SrCo2GeP (Fmm2)

SrCo2GeP was modelled from SrCo2GeP (I4mm) by rearranging the P and Ge atoms into a pattern of space group Fmm2.

How was it computed?
PBEsol: plane-wave DFT (VASP), gave the structure
MACE-MPA-0: machine-learned potential, relaxed for itself

Computing times, on virtual CPUs of a shared Intel Xeon server
Method | k-points | One run
PBEsol (VASP) | 7×7×7 | not given
MACE-MPA-0 | n/a | under 1 s on 1 CPU
PBEsol+DMFT (w2dynamics) | 8×8×8 | 16 min on 16 CPUs
One run is the wall time to compute the 15-atom cell from scratch, at fixed geometry with those k-points, plus any analysis of its bands, orbitals and charges, which differs between methods. DMFT's k-points and times are for primitive cells, which can have fewer atoms, and one run covers its bands and all the iterations of its loop.

The properties listed below are for a state with no moment on Co. The formation energy's elemental references include orthorhombic P. The density of states is a broadened average over interpolated bands, and can be 20% or more from the value at the Fermi level itself.

Where are the atoms?
{"space_group": "Fmm2 (No. 42)", "abc_angstrom": [5.492, 16.415, 10.799], "angles": [90, 90, 90], "sites": [["P", "4a", 0, 0, 0.6379], ["Ge", "8c", 0, 0.1669, 0.1329], ["Co", "16e", 0.2651, 0.0836, 0.2415], ["Co", "8b", 0.25, 0.25, 0.2504], ["P", "8c", 0, 0.333, 0.346], ["Ge", "4a", 0, 0, 0.3488], ["Sr", "4a", 0, 0, 0.9938], ["Sr", "8c", 0, 0.1665, 0.4883]]}

What does the calculation predict?
Property | Method and value
Formation energy (eV/atom) | PBEsol gives −0.680, MACE-MPA-0 gives −0.634
Volume per atom (Å³) | PBEsol gives 16.23, MACE-MPA-0 gives 17.38
Bulk modulus (GPa) | MACE-MPA-0 gives 66
Density of states within 0.4 eV of E_F (states/eV per atom) | PBEsol gives 0.76

It has no band gap in PBEsol, and the states at the Fermi level are mainly Co d. Dynamical mean-field theory (PBEsol+DMFT in w2dynamics; U = 7.3 eV and J = 0.88 eV on Co d; a static U of 2 eV on P p) describes the paramagnet at 600 K. Such results depend on U and J, and some true Mott insulators stay metals. The paramagnet is a Fermi liquid. It has a mass enhancement of 1.4 and no large unscreened d moment.

What is known of its stability?
At 0 K, MACE-MPA-0 finds no imaginary vibration in a supercell of 60 atoms. In PBEsol another ordering, of space group Fmm2, lies 8 meV/atom lower.